Relaxed structures: VPtSi

Films of VPtSi with (110) faces were cut to different thicknesses. Each has the bulk's composition, and bare surfaces. Indices refer to the conventional cell of the ordered crystal (F-43m). The in-plane lattice was held at the bulk's, and all atoms relaxed.

The (110) surface of VPtSi (F-43m), 4.1 Å film, spin-polarized, relaxed in PBEsol (VASP):
6
Lattice="5.759 0 0 0 4.0723 0 0 0 15.0361" pbc="T T F"
Si 1.441 0 6.5
V 4.309 0 6.589
Pt 2.888 2.036 6.576
V 1.43 2.036 8.447
Pt 0.009 0 8.46
Si 4.321 2.036 8.536

The (110) surface of VPtSi (F-43m), 6.1 Å film, spin-polarized, relaxed in PBEsol (VASP):
9
Lattice="5.759 0 0 0 4.0723 0 0 0 17.0723" pbc="T T F"
Si 1.479 0 6.518
V 4.344 0 6.501
Pt 2.895 2.036 6.637
Pt 5.704 0 8.536
V 1.342 2.036 8.536
Si 4.313 2.036 8.536
Pt 2.895 2.036 10.435
Si 1.479 0 10.554
V 4.344 0 10.571

The (110) surface of VPtSi (F-43m), 8.1 Å film, spin-polarized, relaxed in PBEsol (VASP):
12
Lattice="5.759 0 0 0 4.0723 0 0 0 19.1084" pbc="T T F"
Si 1.439 0 6.542
V 4.384 0 6.454
Pt 2.89 2.036 6.631
V 1.378 2.036 8.522
Si 4.33 2.036 8.503
Pt 5.736 0 8.621
Pt 2.856 2.036 10.487
Si 1.451 0 10.605
V 4.257 0 10.586
Pt 0.01 0 12.478
Si 4.319 2.036 12.567
V 1.505 2.036 12.655

The (110) surface of VPtSi (F-43m), 10.2 Å film, spin-polarized, relaxed in PBEsol (VASP) (doubtful):
15
Lattice="5.759 0 0 0 4.0723 0 0 0 21.1445" pbc="T T F"
Si 1.432 0 6.513
V 4.392 0 6.461
Pt 2.897 2.036 6.646
V 1.387 2.036 8.534
Si 4.326 2.036 8.523
Pt 5.738 0 8.606
Si 1.449 0 10.572
V 4.283 0 10.572
Pt 2.877 2.036 10.572
Pt 5.738 0 12.539
V 1.387 2.036 12.611
Si 4.326 2.036 12.621
Pt 2.897 2.036 14.499
Si 1.432 0 14.632
V 4.392 0 14.683
